Relaxed structures: Ba2AlNbO6

In Ba2AlNbO6, every Ba atom was replaced by Mg, Sr or Pb. Each began in the structure of Ba2AlNbO6, and the atoms and the lattice relaxed within its symmetry.

Ba2AlNbO6 (Fm-3m), relaxed in SOGGA (VASP):
{"group": "Fm-3m", "cell": {"a": 7.916}, "sites": [["Al", "4a", 0, 0, 0], ["Ba", "8c", 0.25, 0.25, 0.25], ["Nb", "4b", 0, 0, 0.5], ["O", "24e", 0, 0, 0.2475]]}

Ba2AlNbO6 (Fm-3m), relaxed in WC (Quantum ESPRESSO):
{"group": "Fm-3m", "cell": {"a": 7.961}, "sites": [["Al", "4a", 0, 0, 0], ["Ba", "8c", 0.25, 0.25, 0.25], ["Nb", "4b", 0, 0, 0.5], ["O", "24e", 0, 0, 0.2476]]}

Ba2AlNbO6 (Fm-3m), relaxed in r2SCAN+rVV10 (our DFT code):
{"group": "Fm-3m", "cell": {"a": 7.954}, "sites": [["Al", "4a", 0, 0, 0], ["Ba", "8c", 0.25, 0.25, 0.25], ["Nb", "4b", 0, 0, 0.5], ["O", "24e", 0, 0, 0.2474]]}

Ba2AlNbO6 (Fm-3m), relaxed in N12-SX (VASP):
{"group": "Fm-3m", "cell": {"a": 7.954}, "sites": [["Al", "4a", 0, 0, 0], ["Ba", "8c", 0.25, 0.25, 0.25], ["Nb", "4b", 0, 0, 0.5], ["O", "24e", 0, 0, 0.2484]]}

Mg2AlNbO6 (Fm-3m), unstable to distortion according to a learned potential, relaxed in SOGGA (VASP):
{"group": "Fm-3m", "cell": {"a": 7.549}, "sites": [["Al", "4a", 0, 0, 0], ["Mg", "8c", 0.25, 0.25, 0.25], ["Nb", "4b", 0, 0, 0.5], ["O", "24e", 0, 0, 0.2433]]}

Mg2AlNbO6 (Fm-3m), unstable to distortion according to a learned potential, relaxed in WC (Quantum ESPRESSO):
{"group": "Fm-3m", "cell": {"a": 7.576}, "sites": [["Al", "4a", 0, 0, 0], ["Mg", "8c", 0.25, 0.25, 0.25], ["Nb", "4b", 0, 0, 0.5], ["O", "24e", 0, 0, 0.2433]]}

Mg2AlNbO6 (Fm-3m), unstable to distortion according to a learned potential, relaxed in r2SCAN+rVV10 (our DFT code):
{"group": "Fm-3m", "cell": {"a": 7.552}, "sites": [["Al", "4a", 0, 0, 0], ["Mg", "8c", 0.25, 0.25, 0.25], ["Nb", "4b", 0, 0, 0.5], ["O", "24e", 0, 0, 0.243]]}

Mg2AlNbO6 (Fm-3m), unstable to distortion according to a learned potential, relaxed in N12-SX (VASP):
{"group": "Fm-3m", "cell": {"a": 7.528}, "sites": [["Al", "4a", 0, 0, 0], ["Mg", "8c", 0.25, 0.25, 0.25], ["Nb", "4b", 0, 0, 0.5], ["O", "24e", 0, 0, 0.2435]]}

Sr2AlNbO6 (Fm-3m), relaxed in SOGGA (VASP):
{"group": "Fm-3m", "cell": {"a": 7.755}, "sites": [["Al", "4a", 0, 0, 0], ["Nb", "4b", 0, 0, 0.5], ["O", "24e", 0, 0, 0.2456], ["Sr", "8c", 0.25, 0.25, 0.25]]}

Sr2AlNbO6 (Fm-3m), relaxed in WC (Quantum ESPRESSO):
{"group": "Fm-3m", "cell": {"a": 7.775}, "sites": [["Al", "4a", 0, 0, 0], ["Nb", "4b", 0, 0, 0.5], ["O", "24e", 0, 0, 0.2455], ["Sr", "8c", 0.25, 0.25, 0.25]]}

Sr2AlNbO6 (Fm-3m), relaxed in N12-SX (VASP):
{"group": "Fm-3m", "cell": {"a": 7.771}, "sites": [["Al", "4a", 0, 0, 0], ["Nb", "4b", 0, 0, 0.5], ["O", "24e", 0, 0, 0.2462], ["Sr", "8c", 0.25, 0.25, 0.25]]}

Pb2AlNbO6 (Fm-3m), relaxed in SOGGA (VASP):
{"group": "Fm-3m", "cell": {"a": 7.805}, "sites": [["Al", "4a", 0, 0, 0], ["Nb", "4b", 0, 0, 0.5], ["O", "24e", 0, 0, 0.2458], ["Pb", "8c", 0.25, 0.25, 0.25]]}

Pb2AlNbO6 (Fm-3m), relaxed in WC (Quantum ESPRESSO):
{"group": "Fm-3m", "cell": {"a": 7.831}, "sites": [["Al", "4a", 0, 0, 0], ["Nb", "4b", 0, 0, 0.5], ["O", "24e", 0, 0, 0.2458], ["Pb", "8c", 0.25, 0.25, 0.25]]}

Pb2AlNbO6 (Fm-3m), relaxed in r2SCAN+rVV10 (our DFT code):
{"group": "Fm-3m", "cell": {"a": 7.826}, "sites": [["Al", "4a", 0, 0, 0], ["Nb", "4b", 0, 0, 0.5], ["O", "24e", 0, 0, 0.2456], ["Pb", "8c", 0.25, 0.25, 0.25]]}

Pb2AlNbO6 (Fm-3m), relaxed in N12-SX (VASP):
{"group": "Fm-3m", "cell": {"a": 7.83}, "sites": [["Al", "4a", 0, 0, 0], ["Nb", "4b", 0, 0, 0.5], ["O", "24e", 0, 0, 0.2465], ["Pb", "8c", 0.25, 0.25, 0.25]]}

Pb2AlNbO6 (Fm-3m), held on the lattice of Ba2AlNbO6, relaxed in SOGGA (VASP):
{"group": "Fm-3m", "cell": {"a": 7.916}, "sites": [["Al", "4a", 0, 0, 0], ["Nb", "4b", 0, 0, 0.5], ["O", "24e", 0, 0, 0.2469], ["Pb", "8c", 0.25, 0.25, 0.25]]}

Pb2AlNbO6 (Fm-3m), held on the lattice of Ba2AlNbO6, relaxed in WC (Quantum ESPRESSO):
{"group": "Fm-3m", "cell": {"a": 7.961}, "sites": [["Al", "4a", 0, 0, 0], ["Nb", "4b", 0, 0, 0.5], ["O", "24e", 0, 0, 0.247], ["Pb", "8c", 0.25, 0.25, 0.25]]}

Pb2AlNbO6 (Fm-3m), held on the lattice of Ba2AlNbO6, relaxed in r2SCAN+rVV10 (our DFT code):
{"group": "Fm-3m", "cell": {"a": 7.954}, "sites": [["Al", "4a", 0, 0, 0], ["Nb", "4b", 0, 0, 0.5], ["O", "24e", 0, 0, 0.2468], ["Pb", "8c", 0.25, 0.25, 0.25]]}

Pb2AlNbO6 (Fm-3m), held on the lattice of Ba2AlNbO6, relaxed in N12-SX (VASP):
{"group": "Fm-3m", "cell": {"a": 7.954}, "sites": [["Al", "4a", 0, 0, 0], ["Nb", "4b", 0, 0, 0.5], ["O", "24e", 0, 0, 0.2478], ["Pb", "8c", 0.25, 0.25, 0.25]]}
